Relaxed structures: Sr2TaTiO6

In Sr2TaTiO6, every Sr atom was replaced by Ca or Pb. Each began in the structure of Sr2TaTiO6, and the atoms and the lattice relaxed within its symmetry.

Pb2TaTiO6 (Fm-3m), relaxed in PBEsol (VASP):
{"group": "Fm-3m", "cell": {"a": 7.972}, "sites": [["O", "24e", 0, 0, 0.2509], ["Pb", "8c", 0.25, 0.25, 0.25], ["Ta", "4a", 0, 0, 0], ["Ti", "4b", 0, 0, 0.5]]}

Ca2TaTiO6 (Fm-3m), held on the lattice of Sr2TaTiO6, relaxed in PBEsol (VASP):
{"group": "Fm-3m", "cell": {"a": 7.927}, "sites": [["Ca", "8c", 0.25, 0.25, 0.25], ["O", "24e", 0, 0, 0.2512], ["Ta", "4a", 0, 0, 0], ["Ti", "4b", 0, 0, 0.5]]}
